Crystal record: FeCrSiGe (P21)

The starting structure is that of MnSi (P2_13), with half of the Si replaced by Ge and Mn replaced by equal parts of Cr and Fe in one ordered arrangement.

Method
We optimised the atoms and lattice with plane-wave PBEsol in VASP, keeping the symmetry. We then ran r2SCAN (VASP) on the result. For comparison we relaxed it with the machine-learned potential MACE-MPA-0.

Computing times, on virtual CPUs of a shared server
Method | k-points | One run
PBEsol (VASP) | 9×9×9 | 5.2 min on 16 CPUs
r2SCAN (VASP) | 9×9×9 | 6.7 min on 16 CPUs
MACE-MPA-0 | n/a | under 1 s on 1 CPU
One run is the wall time to compute the 8-atom cell from scratch, at fixed geometry with those k-points, plus any analysis of its bands, orbitals and charges, which differs between methods.

The density of states is a broadened average over interpolated bands, and can be 20% or more from the value at the Fermi level itself. The spins were started parallel, and another order may lie lower.

Structure
The crystal is monoclinic, P21 (No. 4), with a = 4.583 Å, b = 4.542 Å, c = 4.587 Å, β = 91.2°. Its sites are Si 2a (0.407, 0.156, 0.147); Cr 2a (0.604, 0.135, 0.633); Fe 2a (0.879, 0.363, 0.134); Ge 2a (0.091, 0.346, 0.663).

Stability
At 0 K, MACE-MPA-0 finds no imaginary vibration in a supercell of 64 atoms.

Properties
Property | PBEsol | MACE-MPA-0 | r2SCAN
Formation energy (eV/atom) | −0.285 | −0.192 | n/a
Spin moment per atom (μB) | 0.33 | n/a | 0.85
Volume per atom (Å³) | 11.93 | 12.45 | n/a
Bulk modulus (GPa) | n/a | 129 | n/a
Density of states at E_F (states/eV per atom) | 0.87 | n/a | 0.65

It has no band gap in PBEsol, and the states at the Fermi level are mainly Fe d and Cr d.